Relaxed structures: KSbSe2

A uniaxial stress strained KSbSe2 along [001]. Positive strain is tensile. Indices refer to the conventional cell of the ordered crystal (P2/c). The atoms and the rest of the lattice relaxed, so that the only stress is the imposed one.

KSbSe2 (P2/c), +1.5% uniaxial strain along [001], relaxed in PBE (VASP):
{"group": "P2/c", "cell": {"a": 6.69, "b": 6.62, "c": 13.736, "beta": 113.47}, "sites": [["K", "4g", 0.1354, 0.2675, 0.622], ["Sb", "4g", 0.4202, 0.1959, 0.3774], ["Se", "4g", 0.2111, 0.2223, 0.1443], ["Se", "4g", 0.3744, 0.194, 0.8882]]}

KSbSe2 (P2/c), +3% uniaxial strain along [001], relaxed in PBE (VASP):
{"group": "P2/c", "cell": {"a": 6.695, "b": 6.61, "c": 13.94, "beta": 114.43}, "sites": [["K", "4g", 0.1343, 0.2717, 0.6232], ["Sb", "4g", 0.4209, 0.1919, 0.3762], ["Se", "4g", 0.2094, 0.2176, 0.1436], ["Se", "4g", 0.378, 0.1985, 0.8901]]}

KSbSe2 (P2/c), +4.5% uniaxial strain along [001], relaxed in PBE (VASP):
{"group": "P2/c", "cell": {"a": 6.701, "b": 6.599, "c": 14.144, "beta": 115.33}, "sites": [["K", "4g", 0.1332, 0.2757, 0.6243], ["Sb", "4g", 0.4216, 0.188, 0.3751], ["Se", "4g", 0.2078, 0.2131, 0.1432], ["Se", "4g", 0.3816, 0.2026, 0.8919]]}

KSbSe2 (P2/c), +4.5% uniaxial strain along [001], other dimensions held, relaxed in PBE (VASP):
{"group": "P2/c", "cell": {"a": 6.73, "b": 6.632, "c": 14.142, "beta": 113.39}, "sites": [["K", "4g", 0.1346, 0.274, 0.6245], ["Sb", "4g", 0.4233, 0.1874, 0.3761], ["Se", "4g", 0.2121, 0.2131, 0.1475], ["Se", "4g", 0.3816, 0.201, 0.893]]}
